Relaxed structures: SrCO3

In SrCO3, every C atom was replaced by Si or Ge. Each began in the structure of SrCO3, and the atoms and the lattice relaxed within its symmetry.

SrCO3 (R3m), relaxed in GAM (VASP):
{"group": "R3m", "cell": {"a": 5.181, "c": 8.745}, "sites": [["C", "3a", 0, 0, 0.442], ["O", "9b", 0.0465, 0.5232, 0.1052], ["Sr", "3a", 0, 0, 0.9928]]}

SrCO3 (R3m), relaxed in rev-vdW-DF2 (VASP):
{"group": "R3m", "cell": {"a": 5.156, "c": 8.314}, "sites": [["C", "3a", 0, 0, 0.4405], ["O", "9b", 0.0428, 0.5214, 0.1029], ["Sr", "3a", 0, 0, 0.001]]}

SrCO3 (R3m), relaxed in revTPSS (VASP):
{"group": "R3m", "cell": {"a": 5.147, "c": 8.511}, "sites": [["C", "3a", 0, 0, 0.4409], ["O", "9b", 0.0424, 0.5212, 0.1035], ["Sr", "3a", 0, 0, 0.999]]}

SrSiO3 (Pm-3m), relaxed in rev-vdW-DF2 (VASP):
{"group": "Pm-3m", "cell": {"a": 3.676}, "sites": [["O", "3c", 0, 0.5, 0.5], ["Si", "1b", 0.5, 0.5, 0.5], ["Sr", "1a", 0, 0, 0]]}

SrSiO3 (Pm-3m), relaxed in revTPSS (VASP):
{"group": "Pm-3m", "cell": {"a": 3.672}, "sites": [["O", "3c", 0, 0.5, 0.5], ["Si", "1b", 0.5, 0.5, 0.5], ["Sr", "1a", 0, 0, 0]]}

SrGeO3 (Pm-3m), relaxed in GAM (VASP):
{"group": "Pm-3m", "cell": {"a": 3.877}, "sites": [["Ge", "1b", 0.5, 0.5, 0.5], ["O", "3c", 0, 0.5, 0.5], ["Sr", "1a", 0, 0, 0]]}

SrGeO3 (Pm-3m), relaxed in rev-vdW-DF2 (VASP):
{"group": "Pm-3m", "cell": {"a": 3.829}, "sites": [["Ge", "1b", 0.5, 0.5, 0.5], ["O", "3c", 0, 0.5, 0.5], ["Sr", "1a", 0, 0, 0]]}

SrGeO3 (Pm-3m), relaxed in revTPSS (VASP):
{"group": "Pm-3m", "cell": {"a": 3.842}, "sites": [["Ge", "1b", 0.5, 0.5, 0.5], ["O", "3c", 0, 0.5, 0.5], ["Sr", "1a", 0, 0, 0]]}

SrSiO3 (R3m), held on the lattice of SrCO3, relaxed in HSE06 (our DFT code):
{"group": "R3m", "cell": {"a": 5.126, "c": 8.64}, "sites": [["O", "9b", 0.1713, 0.3426, 0.4311], ["Si", "3a", 0, 0, 0.4607], ["Sr", "3a", 0, 0, 0.9965]]}

SrSiO3 (R3m), held on the lattice of SrCO3, relaxed in PBEsol (our DFT code):
{"group": "R3m", "cell": {"a": 5.105, "c": 8.41}, "sites": [["O", "9b", 0.1726, 0.3451, 0.4276], ["Si", "3a", 0, 0, 0.4671], ["Sr", "3a", 0, 0, 0.0005]]}

SrSiO3 (R3m), held on the lattice of SrCO3, relaxed in r2SCAN (our DFT code):
{"group": "R3m", "cell": {"a": 5.132, "c": 8.418}, "sites": [["O", "9b", 0.1712, 0.3423, 0.4287], ["Si", "3a", 0, 0, 0.4633], ["Sr", "3a", 0, 0, 0.001]]}

SrSiO3 (R3m), held on the lattice of SrCO3, relaxed in GAM (VASP):
{"group": "R3m", "cell": {"a": 5.18, "c": 8.746}, "sites": [["O", "9b", 0.17, 0.3401, 0.4326], ["Si", "3a", 0, 0, 0.4569], ["Sr", "3a", 0, 0, 0.9956]]}

SrSiO3 (R3m), held on the lattice of SrCO3, relaxed in rev-vdW-DF2 (VASP):
{"group": "R3m", "cell": {"a": 5.156, "c": 8.314}, "sites": [["O", "9b", 0.1715, 0.3431, 0.4265], ["Si", "3a", 0, 0, 0.4676], ["Sr", "3a", 0, 0, 0.0032]]}

SrSiO3 (R3m), held on the lattice of SrCO3, relaxed in revTPSS (VASP):
{"group": "R3m", "cell": {"a": 5.148, "c": 8.511}, "sites": [["O", "9b", 0.1722, 0.3445, 0.4282], ["Si", "3a", 0, 0, 0.4648], ["Sr", "3a", 0, 0, 0.0012]]}
